Relaxed structures: Mg3Zn3S4Te2

In Mg3Zn3S4Te2, one S atom in 12 (site 2 of 4) was replaced by As, Se or Br. All runs used one cell of 36 atoms, in which the atoms and the lattice relaxed.

Mg3Zn3S4Te2 (P3m1), relaxed in SOGGA (VASP):
{"group": "P3m1", "cell": {"a": 4.015, "c": 20.254}, "sites": [["Mg", "1a", 0, 0, 0.024], ["Mg", "1a", 0, 0, 0.4762], ["Mg", "1b", "1/3", "2/3", 0.6778], ["S", "1a", 0, 0, 0.1443], ["S", "1b", "1/3", "2/3", 0.4376], ["S", "1b", "1/3", "2/3", 0.7982], ["S", "1c", "2/3", "1/3", 0.2908], ["Te", "1a", 0, 0, 0.6121], ["Te", "1c", "2/3", "1/3", 0.9588], ["Zn", "1b", "1/3", "2/3", 0.3234], ["Zn", "1c", "2/3", "1/3", 0.1765], ["Zn", "1c", "2/3", "1/3", 0.8305]]}

As substituting for S (site 2 of 4) in Mg3Zn3S4Te2 (P3m1), 1 in 12, spin-polarized, relaxed in r2SCAN (VASP):
{"group": "P31m", "cell": {"a": 6.988, "c": 20.612}, "sites": [["As", "1a", 0, 0, 0.2058], ["Mg", "1a", 0, 0, 0.3276], ["Mg", "2b", "1/3", "2/3", 0.3193], ["Mg", "3c", 0, 0.6655, 0.5245], ["Mg", "3c", 0, 0.6683, 0.9735], ["S", "1a", 0, 0, 0.5616], ["S", "2b", "1/3", "2/3", 0.2019], ["S", "2b", "1/3", "2/3", 0.5625], ["S", "3c", 0, 0.3332, 0.7086], ["S", "3c", 0, 0.6669, 0.855], ["Te", "3c", 0, 0.3355, 0.0399], ["Te", "3c", 0, 0.6589, 0.39], ["Zn", "1a", 0, 0, 0.6751], ["Zn", "2b", "1/3", "2/3", 0.6755], ["Zn", "3c", 0, 0.3302, 0.1741], ["Zn", "3c", 0, 0.3332, 0.8217]]}

As substituting for S (site 2 of 4) in Mg3Zn3S4Te2 (P3m1), 1 in 12, spin-polarized, relaxed in PBEsol (VASP):
{"group": "P31m", "cell": {"a": 6.936, "c": 20.604}, "sites": [["As", "1a", 0, 0, 0.7948], ["Mg", "1a", 0, 0, 0.6727], ["Mg", "2b", "1/3", "2/3", 0.682], ["Mg", "3c", 0, 0.332, 0.0271], ["Mg", "3c", 0, 0.3348, 0.4751], ["S", "1a", 0, 0, 0.4373], ["S", "2b", "1/3", "2/3", 0.4361], ["S", "2b", "1/3", "2/3", 0.7996], ["S", "3c", 0, 0.3332, 0.1457], ["S", "3c", 0, 0.667, 0.291], ["Te", "3c", 0, 0.3426, 0.6094], ["Te", "3c", 0, 0.6648, 0.9592], ["Zn", "1a", 0, 0, 0.3244], ["Zn", "2b", "1/3", "2/3", 0.3236], ["Zn", "3c", 0, 0.6669, 0.1784], ["Zn", "3c", 0, 0.6683, 0.8268]]}

As substituting for S (site 2 of 4) in Mg3Zn3S4Te2 (P3m1), 1 in 12, spin-polarized, relaxed in SOGGA (VASP):
{"group": "P31m", "cell": {"a": 6.904, "c": 20.572}, "sites": [["As", "1a", 0, 0, 0.2048], ["Mg", "1a", 0, 0, 0.327], ["Mg", "2b", "1/3", "2/3", 0.3174], ["Mg", "3c", 0, 0.6652, 0.5251], ["Mg", "3c", 0, 0.6677, 0.9725], ["S", "1a", 0, 0, 0.5632], ["S", "2b", "1/3", "2/3", 0.1999], ["S", "2b", "1/3", "2/3", 0.5645], ["S", "3c", 0, 0.333, 0.7091], ["S", "3c", 0, 0.6668, 0.854], ["Te", "3c", 0, 0.335, 0.0412], ["Te", "3c", 0, 0.6569, 0.3909], ["Zn", "1a", 0, 0, 0.676], ["Zn", "2b", "1/3", "2/3", 0.6768], ["Zn", "3c", 0, 0.3324, 0.173], ["Zn", "3c", 0, 0.3332, 0.8216]]}

Se substituting for S (site 2 of 4) in Mg3Zn3S4Te2 (P3m1), 1 in 12, relaxed in r2SCAN (VASP):
{"group": "P31m", "cell": {"a": 7.056, "c": 20.338}, "sites": [["Mg", "1a", 0, 0, 0.6712], ["Mg", "2b", "1/3", "2/3", 0.6768], ["Mg", "3c", 0, 0.3333, 0.0236], ["Mg", "3c", 0, 0.3341, 0.4759], ["S", "1a", 0, 0, 0.439], ["S", "2b", "1/3", "2/3", 0.4383], ["S", "2b", "1/3", "2/3", 0.7972], ["S", "3c", 0, 0.3332, 0.1435], ["S", "3c", 0, 0.6668, 0.2909], ["Se", "1a", 0, 0, 0.7965], ["Te", "3c", 0, 0.3376, 0.612], ["Te", "3c", 0, 0.6661, 0.9611], ["Zn", "1a", 0, 0, 0.3243], ["Zn", "2b", "1/3", "2/3", 0.3236], ["Zn", "3c", 0, 0.6558, 0.8322], ["Zn", "3c", 0, 0.6668, 0.1764]]}

Se substituting for S (site 2 of 4) in Mg3Zn3S4Te2 (P3m1), 1 in 12, relaxed in PBEsol (VASP):
{"group": "P31m", "cell": {"a": 7.007, "c": 20.326}, "sites": [["Mg", "1a", 0, 0, 0.6715], ["Mg", "2b", "1/3", "2/3", 0.6775], ["Mg", "3c", 0, 0.3335, 0.0244], ["Mg", "3c", 0, 0.3339, 0.4754], ["S", "1a", 0, 0, 0.4379], ["S", "2b", "1/3", "2/3", 0.4374], ["S", "2b", "1/3", "2/3", 0.798], ["S", "3c", 0, 0.3332, 0.1445], ["S", "3c", 0, 0.6668, 0.2909], ["Se", "1a", 0, 0, 0.7971], ["Te", "3c", 0, 0.3382, 0.6112], ["Te", "3c", 0, 0.6662, 0.9605], ["Zn", "1a", 0, 0, 0.3236], ["Zn", "2b", "1/3", "2/3", 0.3233], ["Zn", "3c", 0, 0.6553, 0.8323], ["Zn", "3c", 0, 0.6667, 0.1767]]}

Se substituting for S (site 2 of 4) in Mg3Zn3S4Te2 (P3m1), 1 in 12, relaxed in SOGGA (VASP):
{"group": "P31m", "cell": {"a": 6.977, "c": 20.296}, "sites": [["Mg", "1a", 0, 0, 0.3281], ["Mg", "2b", "1/3", "2/3", 0.3221], ["Mg", "3c", 0, 0.6661, 0.5249], ["Mg", "3c", 0, 0.6663, 0.9751], ["S", "1a", 0, 0, 0.5626], ["S", "2b", "1/3", "2/3", 0.2016], ["S", "2b", "1/3", "2/3", 0.5631], ["S", "3c", 0, 0.3332, 0.7092], ["S", "3c", 0, 0.6668, 0.8551], ["Se", "1a", 0, 0, 0.2025], ["Te", "3c", 0, 0.3335, 0.0398], ["Te", "3c", 0, 0.6616, 0.3892], ["Zn", "1a", 0, 0, 0.6767], ["Zn", "2b", "1/3", "2/3", 0.677], ["Zn", "3c", 0, 0.3333, 0.8232], ["Zn", "3c", 0, 0.3449, 0.1677]]}

Br substituting for S (site 2 of 4) in Mg3Zn3S4Te2 (P3m1), 1 in 12, relaxed in r2SCAN (VASP):
{"group": "P31m", "cell": {"a": 7.14, "c": 20.285}, "sites": [["Br", "1a", 0, 0, 0.7953], ["Mg", "1a", 0, 0, 0.6681], ["Mg", "2b", "1/3", "2/3", 0.674], ["Mg", "3c", 0, 0.3336, 0.4734], ["Mg", "3c", 0, 0.3371, 0.0254], ["S", "1a", 0, 0, 0.4391], ["S", "2b", "1/3", "2/3", 0.4389], ["S", "2b", "1/3", "2/3", 0.7954], ["S", "3c", 0, 0.3332, 0.1447], ["S", "3c", 0, 0.6667, 0.2916], ["Te", "3c", 0, 0.3371, 0.6115], ["Te", "3c", 0, 0.6693, 0.9623], ["Zn", "1a", 0, 0, 0.323], ["Zn", "2b", "1/3", "2/3", 0.3229], ["Zn", "3c", 0, 0.6168, 0.8355], ["Zn", "3c", 0, 0.6666, 0.1764]]}

Br substituting for S (site 2 of 4) in Mg3Zn3S4Te2 (P3m1), 1 in 12, relaxed in PBEsol (VASP):
{"group": "P31m", "cell": {"a": 7.084, "c": 20.286}, "sites": [["Br", "1a", 0, 0, 0.7966], ["Mg", "1a", 0, 0, 0.6686], ["Mg", "2b", "1/3", "2/3", 0.6746], ["Mg", "3c", 0, 0.3336, 0.4728], ["Mg", "3c", 0, 0.3383, 0.0263], ["S", "1a", 0, 0, 0.438], ["S", "2b", "1/3", "2/3", 0.4377], ["S", "2b", "1/3", "2/3", 0.796], ["S", "3c", 0, 0.3333, 0.1457], ["S", "3c", 0, 0.6668, 0.2915], ["Te", "3c", 0, 0.3376, 0.6105], ["Te", "3c", 0, 0.6705, 0.9617], ["Zn", "1a", 0, 0, 0.3227], ["Zn", "2b", "1/3", "2/3", 0.3225], ["Zn", "3c", 0, 0.6192, 0.8357], ["Zn", "3c", 0, 0.6666, 0.1768]]}

Br substituting for S (site 2 of 4) in Mg3Zn3S4Te2 (P3m1), 1 in 12, relaxed in SOGGA (VASP):
{"group": "P31m", "cell": {"a": 7.054, "c": 20.251}, "sites": [["Br", "1a", 0, 0, 0.2026], ["Mg", "1a", 0, 0, 0.3308], ["Mg", "2b", "1/3", "2/3", 0.3251], ["Mg", "3c", 0, 0.6611, 0.9732], ["Mg", "3c", 0, 0.6664, 0.5275], ["S", "1a", 0, 0, 0.5625], ["S", "2b", "1/3", "2/3", 0.2037], ["S", "2b", "1/3", "2/3", 0.5628], ["S", "3c", 0, 0.3333, 0.7086], ["S", "3c", 0, 0.6668, 0.8538], ["Te", "3c", 0, 0.329, 0.0385], ["Te", "3c", 0, 0.6625, 0.3899], ["Zn", "1a", 0, 0, 0.6778], ["Zn", "2b", "1/3", "2/3", 0.6779], ["Zn", "3c", 0, 0.3335, 0.8233], ["Zn", "3c", 0, 0.38, 0.1644]]}
